Relaxed structures: Mo3Pt

In Mo3Pt, one Pt atom in 8 was replaced by Fe or Zn. All runs used one cell of 32 atoms, in which the atoms and the lattice relaxed.

Fe substituting for Pt in Mo3Pt (Pm-3n), 1 in 8, spin-polarized, relaxed in r2SCAN:
{"group": "Im-3", "cell": {"a": 9.952}, "sites": [["Fe", "2a", 0, 0, 0], ["Mo", "24g", 0, 0.1232, 0.2464], ["Mo", "24g", 0, 0.3751, 0.2505], ["Pt", "6b", 0, 0, 0.5], ["Pt", "8c", 0.25, 0.25, 0.25]]}

Fe substituting for Pt in Mo3Pt (Pm-3n), 1 in 8, spin-polarized, relaxed in PBEsol:
{"group": "Im-3", "cell": {"a": 9.89}, "sites": [["Fe", "2a", 0, 0, 0], ["Mo", "24g", 0, 0.1232, 0.2461], ["Mo", "24g", 0, 0.3748, 0.2502], ["Pt", "6b", 0, 0, 0.5], ["Pt", "8c", 0.25, 0.25, 0.25]]}

Fe substituting for Pt in Mo3Pt (Pm-3n), 1 in 8, spin-polarized, relaxed in HSE06:
{"group": "Im-3", "cell": {"a": 9.904}, "sites": [["Fe", "2a", 0, 0, 0], ["Mo", "24g", 0, 0.1232, 0.247], ["Mo", "24g", 0, 0.3753, 0.2507], ["Pt", "6b", 0, 0, 0.5], ["Pt", "8c", 0.25, 0.25, 0.25]]}

Zn substituting for Pt in Mo3Pt (Pm-3n), 1 in 8, relaxed in r2SCAN:
{"group": "Im-3", "cell": {"a": 9.956}, "sites": [["Mo", "24g", 0, 0.1238, 0.2473], ["Mo", "24g", 0, 0.3754, 0.251], ["Pt", "6b", 0, 0, 0.5], ["Pt", "8c", 0.25, 0.25, 0.25], ["Zn", "2a", 0, 0, 0]]}

Zn substituting for Pt in Mo3Pt (Pm-3n), 1 in 8, relaxed in PBEsol:
{"group": "Im-3", "cell": {"a": 9.899}, "sites": [["Mo", "24g", 0, 0.124, 0.2477], ["Mo", "24g", 0, 0.3751, 0.251], ["Pt", "6b", 0, 0, 0.5], ["Pt", "8c", 0.25, 0.25, 0.25], ["Zn", "2a", 0, 0, 0]]}

Zn substituting for Pt in Mo3Pt (Pm-3n), 1 in 8, relaxed in HSE06:
{"group": "Im-3", "cell": {"a": 9.905}, "sites": [["Mo", "24g", 0, 0.1237, 0.2476], ["Mo", "24g", 0, 0.3758, 0.251], ["Pt", "6b", 0, 0, 0.5], ["Pt", "8c", 0.25, 0.25, 0.25], ["Zn", "2a", 0, 0, 0]]}

Zn substituting for Pt in Mo3Pt (Pm-3n), 1 in 8, relaxed in HSE12s:
{"group": "Im-3", "cell": {"a": 9.885}, "sites": [["Mo", "24g", 0, 0.1238, 0.2474], ["Mo", "24g", 0, 0.3757, 0.251], ["Pt", "6b", 0, 0, 0.5], ["Pt", "8c", 0.25, 0.25, 0.25], ["Zn", "2a", 0, 0, 0]]}
